Relaxed structures: Hf3SnO8

A uniaxial stress strained Hf3SnO8 along [001]. Positive strain is tensile. Indices refer to the conventional cell of the ordered crystal (Amm2). On the tetragonal axes of the simpler crystal in which Sn and Hf aren't told apart, [001] is of the type <001>. The atoms and the rest of the lattice relaxed, so that the only stress is the imposed one.

Hf3SnO8 (Amm2), -1.5% uniaxial strain along [001], relaxed in PBE (VASP):
{"group": "Amm2", "cell": {"a": 3.579, "b": 7.246, "c": 10.464}, "sites": [["Hf", "2a", 0, 0, 0.5022], ["Hf", "4e", 0.5, 0.2499, 0.7504], ["O", "2b", 0.5, 0, 0.0977], ["O", "2b", 0.5, 0, 0.3456], ["O", "2b", 0.5, 0, 0.596], ["O", "2b", 0.5, 0, 0.844], ["O", "4d", 0, 0.2442, 0.6551], ["O", "4d", 0, 0.2496, 0.4039], ["Sn", "2a", 0, 0, 0.9957]]}

Hf3SnO8 (Amm2), -0.75% uniaxial strain along [001], relaxed in PBE (VASP):
{"group": "Amm2", "cell": {"a": 3.576, "b": 7.24, "c": 10.543}, "sites": [["Hf", "2a", 0, 0, 0.5023], ["Hf", "4e", 0.5, 0.2499, 0.7504], ["O", "2b", 0.5, 0, 0.0969], ["O", "2b", 0.5, 0, 0.3447], ["O", "2b", 0.5, 0, 0.595], ["O", "2b", 0.5, 0, 0.8431], ["O", "4d", 0, 0.2441, 0.6561], ["O", "4d", 0, 0.2495, 0.4047], ["Sn", "2a", 0, 0, 0.9956]]}

Hf3SnO8 (Amm2), +0.75% uniaxial strain along [001], relaxed in PBE (VASP):
{"group": "Amm2", "cell": {"a": 3.569, "b": 7.23, "c": 10.703}, "sites": [["Hf", "2a", 0, 0, 0.5023], ["Hf", "4e", 0.5, 0.25, 0.2505], ["O", "2b", 0.5, 0, 0.0952], ["O", "2b", 0.5, 0, 0.343], ["O", "2b", 0.5, 0, 0.5932], ["O", "2b", 0.5, 0, 0.8413], ["O", "4d", 0, 0.2437, 0.658], ["O", "4d", 0, 0.2493, 0.4064], ["Sn", "2a", 0, 0, 0.9952]]}

Hf3SnO8 (Amm2), +1.5% uniaxial strain along [001], relaxed in PBE (VASP):
{"group": "Amm2", "cell": {"a": 3.566, "b": 7.226, "c": 10.782}, "sites": [["Hf", "2a", 0, 0, 0.5023], ["Hf", "4e", 0.5, 0.2499, 0.2506], ["O", "2b", 0.5, 0, 0.0943], ["O", "2b", 0.5, 0, 0.3421], ["O", "2b", 0.5, 0, 0.5923], ["O", "2b", 0.5, 0, 0.8404], ["O", "4d", 0, 0.2436, 0.659], ["O", "4d", 0, 0.2492, 0.4072], ["Sn", "2a", 0, 0, 0.995]]}

Hf3SnO8 (Amm2), +1.5% uniaxial strain along [001], other dimensions held, relaxed in PBE (VASP):
{"group": "Amm2", "cell": {"a": 3.572, "b": 7.235, "c": 10.782}, "sites": [["Hf", "2a", 0, 0, 0.5024], ["Hf", "4e", 0.5, 0.2499, 0.2506], ["O", "2b", 0.5, 0, 0.0942], ["O", "2b", 0.5, 0, 0.3419], ["O", "2b", 0.5, 0, 0.5921], ["O", "2b", 0.5, 0, 0.8403], ["O", "4d", 0, 0.2434, 0.6592], ["O", "4d", 0, 0.2492, 0.4073], ["Sn", "2a", 0, 0, 0.995]]}
